Relaxed structures: MoS2

A uniaxial stress strained MoS2 along [0001]. Positive strain is tensile. The atoms and the rest of the lattice relaxed, so that the only stress is the imposed one.

MoS2 (R3m), +1% uniaxial strain along [0001], relaxed in r2SCAN+D3(BJ) (VASP):
{"group": "R3m", "cell": {"a": 3.17, "c": 18.584}, "sites": [["Mo", "3a", 0, 0, 0], ["S", "3a", 0, 0, 0.2497], ["S", "3a", 0, 0, 0.417]]}

MoS2 (R3m), +1% uniaxial strain along [0001], relaxed in rev-vdW-DF2 (VASP):
{"group": "R3m", "cell": {"a": 3.169, "c": 18.566}, "sites": [["Mo", "3a", 0, 0, 0], ["S", "3a", 0, 0, 0.2489], ["S", "3a", 0, 0, 0.4178]]}

MoS2 (R3m), +1% uniaxial strain along [0001], relaxed in r2SCAN+rVV10 (VASP):
{"group": "R3m", "cell": {"a": 3.175, "c": 18.726}, "sites": [["Mo", "3a", 0, 0, 0], ["S", "3a", 0, 0, 0.5835], ["S", "3a", 0, 0, 0.7497]]}

MoS2 (R3m), +2% uniaxial strain along [0001], relaxed in r2SCAN+D3(BJ) (VASP):
{"group": "R3m", "cell": {"a": 3.169, "c": 18.768}, "sites": [["Mo", "3a", 0, 0, 0], ["S", "3a", 0, 0, 0.2505], ["S", "3a", 0, 0, 0.4162]]}

MoS2 (R3m), +2% uniaxial strain along [0001], relaxed in rev-vdW-DF2 (VASP):
{"group": "R3m", "cell": {"a": 3.167, "c": 18.75}, "sites": [["Mo", "3a", 0, 0, 0], ["S", "3a", 0, 0, 0.5829], ["S", "3a", 0, 0, 0.7504]]}

MoS2 (R3m), +2% uniaxial strain along [0001], relaxed in r2SCAN+rVV10 (VASP):
{"group": "R3m", "cell": {"a": 3.174, "c": 18.911}, "sites": [["Mo", "3a", 0, 0, 0], ["S", "3a", 0, 0, 0.251], ["S", "3a", 0, 0, 0.4157]]}

MoS2 (R3m), +3% uniaxial strain along [0001], relaxed in r2SCAN+D3(BJ) (VASP):
{"group": "R3m", "cell": {"a": 3.168, "c": 18.952}, "sites": [["Mo", "3a", 0, 0, 0], ["S", "3a", 0, 0, 0.2512], ["S", "3a", 0, 0, 0.4155]]}

MoS2 (R3m), +3% uniaxial strain along [0001], relaxed in rev-vdW-DF2 (VASP):
{"group": "R3m", "cell": {"a": 3.166, "c": 18.934}, "sites": [["Mo", "3a", 0, 0, 0], ["S", "3a", 0, 0, 0.5837], ["S", "3a", 0, 0, 0.7496]]}

MoS2 (R3m), +3% uniaxial strain along [0001], relaxed in r2SCAN+rVV10 (VASP):
{"group": "R3m", "cell": {"a": 3.173, "c": 19.096}, "sites": [["Mo", "3a", 0, 0, 0], ["S", "3a", 0, 0, 0.2517], ["S", "3a", 0, 0, 0.415]]}

MoS2 (R3m), +3% uniaxial strain along [0001], other dimensions held, relaxed in r2SCAN+D3(BJ) (VASP):
{"group": "R3m", "cell": {"a": 3.171, "c": 18.952}, "sites": [["Mo", "3a", 0, 0, 0], ["S", "3a", 0, 0, 0.5846], ["S", "3a", 0, 0, 0.7487]]}

MoS2 (R3m), +3% uniaxial strain along [0001], other dimensions held, relaxed in rev-vdW-DF2 (VASP):
{"group": "R3m", "cell": {"a": 3.17, "c": 18.934}, "sites": [["Mo", "3a", 0, 0, 0], ["S", "3a", 0, 0, 0.2504], ["S", "3a", 0, 0, 0.4163]]}

MoS2 (R3m), +3% uniaxial strain along [0001], other dimensions held, relaxed in r2SCAN+rVV10 (VASP):
{"group": "R3m", "cell": {"a": 3.177, "c": 19.096}, "sites": [["Mo", "3a", 0, 0, 0], ["S", "3a", 0, 0, 0.2518], ["S", "3a", 0, 0, 0.4149]]}
